Relaxed structures: Mo3B2

One point defect at a time was put into Mo3B2: Mo vacancy (12-fold site); Mo vacancy (6-fold site). The perfect cell has 30 atoms. Its lattice was held, and the atoms relaxed.

A neutral Mo vacancy (12-fold site) in Mo3B2 (P4/mbm), 30-atom cell, relaxed in PBE (Quantum ESPRESSO):
{"group": "P4/m", "cell": {"a": 6.019, "c": 9.476}, "sites": [["B", "4j", 0.1111, 0.6096, 0], ["B", "8l", 0.1095, 0.6124, 0.3307], ["Mo", "1a", 0, 0, 0], ["Mo", "2g", 0, 0, 0.3264], ["Mo", "2h", 0.5, 0.5, 0.3326], ["Mo", "4k", 0.175, 0.324, 0.5], ["Mo", "8l", 0.1808, 0.3296, 0.1626]]}
